Relaxed structures: MgCdZn2Se4

In MgCdZn2Se4, every Se atom was replaced by O, S or Te. Each began in the structure of MgCdZn2Se4, and the atoms and the lattice relaxed within its symmetry.

MgCdZn2Se4 (P-42m), relaxed in r2SCAN:
{"group": "P-42m", "cell": {"a": 5.823, "c": 5.911}, "sites": [["Cd", "1a", 0, 0, 0], ["Mg", "1d", 0.5, 0.5, 0], ["Se", "4n", 0.2553, 0.2553, 0.2684], ["Zn", "2f", 0, 0.5, 0.5]]}

MgCdZn2Se4 (P-42m), relaxed in PBEsol:
{"group": "P-42m", "cell": {"a": 5.786, "c": 5.888}, "sites": [["Cd", "1a", 0, 0, 0], ["Mg", "1d", 0.5, 0.5, 0], ["Se", "4n", 0.2543, 0.2543, 0.2692], ["Zn", "2f", 0, 0.5, 0.5]]}

MgCdZn2O4 (P-42m), relaxed in r2SCAN:
{"group": "P-42m", "cell": {"a": 4.697, "c": 4.645}, "sites": [["Cd", "1a", 0, 0, 0], ["Mg", "1d", 0.5, 0.5, 0], ["O", "4n", 0.268, 0.268, 0.2661], ["Zn", "2f", 0, 0.5, 0.5]]}

MgCdZn2O4 (P-42m), relaxed in PBEsol:
{"group": "P-42m", "cell": {"a": 4.687, "c": 4.652}, "sites": [["Cd", "1a", 0, 0, 0], ["Mg", "1d", 0.5, 0.5, 0], ["O", "4n", 0.2672, 0.2672, 0.2666], ["Zn", "2f", 0, 0.5, 0.5]]}

MgCdZn2S4 (P-42m), relaxed in r2SCAN:
{"group": "P-42m", "cell": {"a": 5.549, "c": 5.636}, "sites": [["Cd", "1a", 0, 0, 0], ["Mg", "1d", 0.5, 0.5, 0], ["S", "4n", 0.2564, 0.2564, 0.2694], ["Zn", "2f", 0, 0.5, 0.5]]}

MgCdZn2S4 (P-42m), relaxed in PBEsol:
{"group": "P-42m", "cell": {"a": 5.511, "c": 5.613}, "sites": [["Cd", "1a", 0, 0, 0], ["Mg", "1d", 0.5, 0.5, 0], ["S", "4n", 0.2553, 0.2553, 0.2701], ["Zn", "2f", 0, 0.5, 0.5]]}

MgCdZn2Te4 (P-42m), relaxed in PBEsol:
{"group": "P-42m", "cell": {"a": 6.229, "c": 6.336}, "sites": [["Cd", "1a", 0, 0, 0], ["Mg", "1d", 0.5, 0.5, 0], ["Te", "4n", 0.2518, 0.2518, 0.2685], ["Zn", "2f", 0, 0.5, 0.5]]}

MgCdZn2S4 (P-42m), held on the lattice of MgCdZn2Se4, relaxed in r2SCAN:
{"group": "P-42m", "cell": {"a": 5.823, "c": 5.911}, "sites": [["Cd", "1a", 0, 0, 0], ["Mg", "1d", 0.5, 0.5, 0], ["S", "4n", 0.2552, 0.2552, 0.2688], ["Zn", "2f", 0, 0.5, 0.5]]}

MgCdZn2S4 (P-42m), held on the lattice of MgCdZn2Se4, relaxed in PBEsol:
{"group": "P-42m", "cell": {"a": 5.786, "c": 5.888}, "sites": [["Cd", "1a", 0, 0, 0], ["Mg", "1d", 0.5, 0.5, 0], ["S", "4n", 0.2539, 0.2539, 0.2697], ["Zn", "2f", 0, 0.5, 0.5]]}
